Relaxed structures: GeTi2O6

Films of GeTi2O6 with (001) faces were cut to different thicknesses. Each has the bulk's composition, and bare surfaces. Indices refer to the conventional cell of the ordered crystal (C2). The in-plane lattice was held at the bulk's, and all atoms relaxed.

GeTi2O6 (C2), relaxed in PBEsol (VASP):
{"group": "C2", "cell": {"a": 9.25, "b": 5.599, "c": 5.951, "beta": 92.43}, "sites": [["Ge", "2a", 0, 0.5189, 0], ["O", "4c", 0.0567, 0.3407, 0.7789], ["O", "4c", 0.1428, 0.7005, 0.0988], ["O", "4c", 0.2048, 0.9607, 0.5203], ["Ti", "4c", 0.2266, 0.2386, 0.6695]]}

The (001) surface of GeTi2O6 (C2), 5.9 Å film, relaxed in PBEsol (VASP):
9
Lattice="5.4058 0.0009 0 -2.509 4.7883 0 0 0 18.6949" pbc="T T F"
O -1.161 3.791 6.612
Ti 2.248 0.1 7.432
O 1.207 1.49 8.006
O 0.738 4.172 8.77
Ge 1.291 2.611 9.347
O 2.93 2.846 9.925
O 0.338 2.016 10.689
Ti 4.029 2.293 11.263
O 3.474 0.987 12.083

The (001) surface of GeTi2O6 (C2), 11.9 Å film, relaxed in PBEsol (VASP):
18
Lattice="5.4058 0.0009 0 -2.509 4.7883 0 0 0 24.6407" pbc="T T F"
O -1.073 3.83 6.589
Ti 2.292 0.149 7.439
O 1.184 1.494 8.003
O 0.772 4.201 8.779
Ge 1.266 2.618 9.342
O 2.914 2.747 9.924
O 0.26 2.064 10.662
Ti 3.996 2.357 11.316
O 3.351 0.927 12.204
O -1.368 3.781 12.437
Ti 2.109 0.228 13.325
O 1.074 1.571 13.978
O 0.448 4.239 14.716
Ge 1.099 2.72 15.299
O 2.729 3.016 15.862
O 0.141 2.125 16.637
Ti 3.841 2.483 17.202
O 3.258 1.211 18.052

The (001) surface of GeTi2O6 (C2), 17.8 Å film, relaxed in PBEsol (VASP):
27
Lattice="5.4058 0.0009 0 -2.509 4.7883 0 0 0 30.5866" pbc="T T F"
O -1.113 3.882 6.563
Ti 2.258 0.198 7.409
O 1.159 1.552 7.97
O 0.733 4.251 8.752
Ge 1.228 2.669 9.316
O 2.868 2.806 9.916
O 0.214 2.099 10.622
Ti 3.958 2.39 11.293
O 3.315 0.953 12.17
O -1.38 3.792 12.44
Ti 2.106 0.236 13.317
O 1.051 1.555 13.983
O 0.486 4.247 14.684
Ge 1.065 2.714 15.293
O 2.692 2.913 15.902
O 0.046 2.163 16.604
Ti 3.794 2.487 17.27
O 3.155 1.048 18.147
O -1.539 3.888 18.416
Ti 1.944 0.337 19.293
O 0.916 1.674 19.964
O 0.31 4.353 20.67
Ge 0.95 2.837 21.271
O 2.581 3.133 21.834
O -0.007 2.258 22.617
Ti 3.689 2.603 23.178
O 3.111 1.326 24.024
